Crystal record: MnPtBr6 (R-3)

This crystal was built from NiPtF6 (R-3) by replacing F by Br, then replacing Ni by Mn.

How was it computed?
The DFT code relaxed the cell in r2SCAN, with the DFT code's soft PAW datasets, plane waves to 500 eV, Gaussian smearing of 0.1 eV. A copy was also relaxed with the hybrid HSE06 and PBEsol.

Computing times, on virtual CPUs of a shared AMD EPYC server
Method | k-points | One run
r2SCAN | 7×7×7 | 2.6 min on 1 CPU
PBEsol | 7×7×7 | 85 s on 1 CPU
r2SCAN (second run) | 7×7×7 | 74 s on 1 CPU
HSE06 | 7×7×7 | 44 s on 16 CPUs
PBEsol+DMFT (w2dynamics) | 6×6×6 | not given
One run is the wall time to compute the 8-atom cell from scratch, at fixed geometry with those k-points, plus any analysis of its bands, orbitals and charges, which differs between methods. DMFT's k-points and times are for primitive cells, which can have fewer atoms, and one run covers its bands and all the iterations of its loop.

Spin-orbit coupling is left out of the properties listed below, though the crystal holds Pt. The formation energy's elemental references include the Br2 molecule and antiferromagnetic fcc Mn. Bulk MnPtBr6 was computed with parallel spins. At its relaxed geometry under PBEsol, the lower of two antiparallel starts ends about 35 meV per magnetic atom lower, so the moment, gap and stability given are not the ground state's.

Where are the atoms?
The crystal is trigonal (R-3). Its primitive cell in POSCAR format:
MnPtBr6
1.0
-3.233 5.8493 1.8666
3.233 5.8493 1.8666
0 5.8493 -3.7331
Br Mn Pt
6 1 1
Direct
0.0995 0.4206 0.7346
0.9005 0.5794 0.2654
0.4206 0.7346 0.0995
0.5794 0.2654 0.9005
0.7346 0.0995 0.4206
0.2654 0.9005 0.5794
0 0 0
0.5 0.5 0.5

What does the calculation predict?
Property | r2SCAN | HSE06 | PBEsol
Band gap (eV) | 1.07 | 2.01 | 0.33
Formation energy (eV/atom) | −0.746 | −0.672 | −0.542
Spin moment per atom (μB) | 0.62 | 0.62 | 0.62
Volume per atom (Å³) | 26.47 | 26.89 | 25.12
Bulk modulus (GPa) | n/a | n/a | 32

In r2SCAN the valence edge is mainly Br p and Mn d; the conduction edge is mainly Br p and Pt d. Dynamical mean-field theory (PBEsol+DMFT in w2dynamics; U = 6.8 eV and J = 0.76 eV on Mn d; a static U of 3 eV on Br p) describes the paramagnet at 600 K. Such results depend on U and J, and a gap is typically 0.6 eV off. The paramagnet is an insulator, whose states are 7% Mn d just below the gap and 1% just above. It has a gap of about 1.5 eV and unscreened d moments of up to 4.8 μB.

What is known of its stability?
At 0 K, r2SCAN finds no imaginary vibration at the zone centre.